Relaxed structures: SiGe

A uniaxial stress strained SiGe along [110]. Positive strain is tensile. Indices refer to the conventional cell of the ordered crystal (I-4m2). On the cubic axes of the simpler crystal in which Si and Ge aren't told apart, [110] is of the type <100>. The atoms and the rest of the lattice relaxed, so that the only stress is the imposed one.

SiGe (I-4m2), relaxed in WC (GPAW):
{"group": "I-4m2", "cell": {"a": 3.934, "c": 16.627}, "sites": [["Ge", "2c", 0, 0.5, 0.25], ["Ge", "4e", 0, 0, 0.3368], ["Si", "2a", 0, 0, 0], ["Si", "4f", 0, 0.5, 0.5798]]}

SiGe (I-4m2), +1% uniaxial strain along [110], relaxed in PBEsol (VASP):
{"group": "F222", "cell": {"a": 5.537, "b": 5.605, "c": 16.547}, "sites": [["Ge", "4b", 0, 0, 0.5], ["Ge", "8h", 0.25, 0.25, 0.0867], ["Si", "4d", 0.25, 0.25, 0.75], ["Si", "8g", 0, 0, 0.1699]]}

SiGe (I-4m2), +1% uniaxial strain along [110], relaxed in r2SCAN (GPAW):
{"group": "F222", "cell": {"a": 5.55, "b": 5.619, "c": 16.606}, "sites": [["Ge", "4d", 0.25, 0.25, 0.75], ["Ge", "8g", 0, 0, 0.3365], ["Si", "4a", 0, 0, 0], ["Si", "8h", 0.25, 0.25, 0.0802]]}

SiGe (I-4m2), +2% uniaxial strain along [110], relaxed in PBEsol (VASP):
{"group": "F222", "cell": {"a": 5.523, "b": 5.66, "c": 16.504}, "sites": [["Ge", "4b", 0, 0, 0.5], ["Ge", "8h", 0.25, 0.25, 0.0868], ["Si", "4d", 0.25, 0.25, 0.75], ["Si", "8g", 0, 0, 0.1699]]}

SiGe (I-4m2), +2% uniaxial strain along [110], relaxed in r2SCAN (GPAW):
{"group": "F222", "cell": {"a": 5.536, "b": 5.675, "c": 16.565}, "sites": [["Ge", "4b", 0, 0, 0.5], ["Ge", "8h", 0.25, 0.25, 0.0865], ["Si", "4d", 0.25, 0.25, 0.75], ["Si", "8g", 0, 0, 0.1698]]}

SiGe (I-4m2), +3% uniaxial strain along [110], relaxed in PBEsol (VASP):
{"group": "F222", "cell": {"a": 5.509, "b": 5.716, "c": 16.462}, "sites": [["Ge", "4b", 0, 0, 0.5], ["Ge", "8h", 0.25, 0.25, 0.0868], ["Si", "4d", 0.25, 0.25, 0.75], ["Si", "8g", 0, 0, 0.17]]}

SiGe (I-4m2), +3% uniaxial strain along [110], relaxed in WC (GPAW):
{"group": "F222", "cell": {"a": 5.519, "b": 5.73, "c": 16.493}, "sites": [["Ge", "4d", 0.25, 0.25, 0.75], ["Ge", "8g", 0, 0, 0.3369], ["Si", "4a", 0, 0, 0], ["Si", "8h", 0.25, 0.25, 0.0798]]}

SiGe (I-4m2), +3% uniaxial strain along [110], relaxed in r2SCAN (GPAW):
{"group": "F222", "cell": {"a": 5.523, "b": 5.73, "c": 16.526}, "sites": [["Ge", "4b", 0, 0, 0.5], ["Ge", "8h", 0.25, 0.25, 0.0865], ["Si", "4d", 0.25, 0.25, 0.75], ["Si", "8g", 0, 0, 0.1699]]}

SiGe (I-4m2), +3% uniaxial strain along [110], other dimensions held, relaxed in PBEsol (VASP):
{"group": "F222", "cell": {"a": 5.549, "b": 5.716, "c": 16.602}, "sites": [["Ge", "4d", 0.25, 0.25, 0.75], ["Ge", "8g", 0, 0, 0.3368], ["Si", "4a", 0, 0, 0], ["Si", "8h", 0.25, 0.25, 0.08]]}

SiGe (I-4m2), +3% uniaxial strain along [110], other dimensions held, relaxed in r2SCAN (GPAW):
{"group": "F222", "cell": {"a": 5.563, "b": 5.73, "c": 16.648}, "sites": [["Ge", "4d", 0.25, 0.25, 0.75], ["Ge", "8g", 0, 0, 0.3365], ["Si", "4a", 0, 0, 0], ["Si", "8h", 0.25, 0.25, 0.0802]]}
